Relaxed structures: ZrSnSe4

Hydrostatic pressure was applied to ZrSnSe4. The atoms and the lattice relaxed at each pressure.

ZrSnSe4 (P-4m2), at 1 GPa, relaxed in PBE (VASP):
{"group": "P-4m2", "cell": {"a": 4.62, "c": 7.133}, "sites": [["Se", "2g", 0, 0.5, 0.1765], ["Se", "2g", 0, 0.5, 0.703], ["Sn", "1c", 0.5, 0.5, 0.5], ["Zr", "1a", 0, 0, 0]]}

ZrSnSe4 (P-4m2), at 2 GPa, relaxed in PBE (VASP):
{"group": "P-4m2", "cell": {"a": 4.603, "c": 7.068}, "sites": [["Se", "2g", 0, 0.5, 0.1786], ["Se", "2g", 0, 0.5, 0.7042], ["Sn", "1c", 0.5, 0.5, 0.5], ["Zr", "1a", 0, 0, 0]]}

ZrSnSe4 (P-4m2), at 3 GPa, relaxed in PBE (VASP):
{"group": "P-4m2", "cell": {"a": 4.587, "c": 7.011}, "sites": [["Se", "2g", 0, 0.5, 0.1804], ["Se", "2g", 0, 0.5, 0.7052], ["Sn", "1c", 0.5, 0.5, 0.5], ["Zr", "1a", 0, 0, 0]]}

ZrSnSe4 (P-4m2), at 4 GPa, relaxed in PBE (VASP):
{"group": "P-4m2", "cell": {"a": 4.571, "c": 6.96}, "sites": [["Se", "2g", 0, 0.5, 0.182], ["Se", "2g", 0, 0.5, 0.7062], ["Sn", "1c", 0.5, 0.5, 0.5], ["Zr", "1a", 0, 0, 0]]}
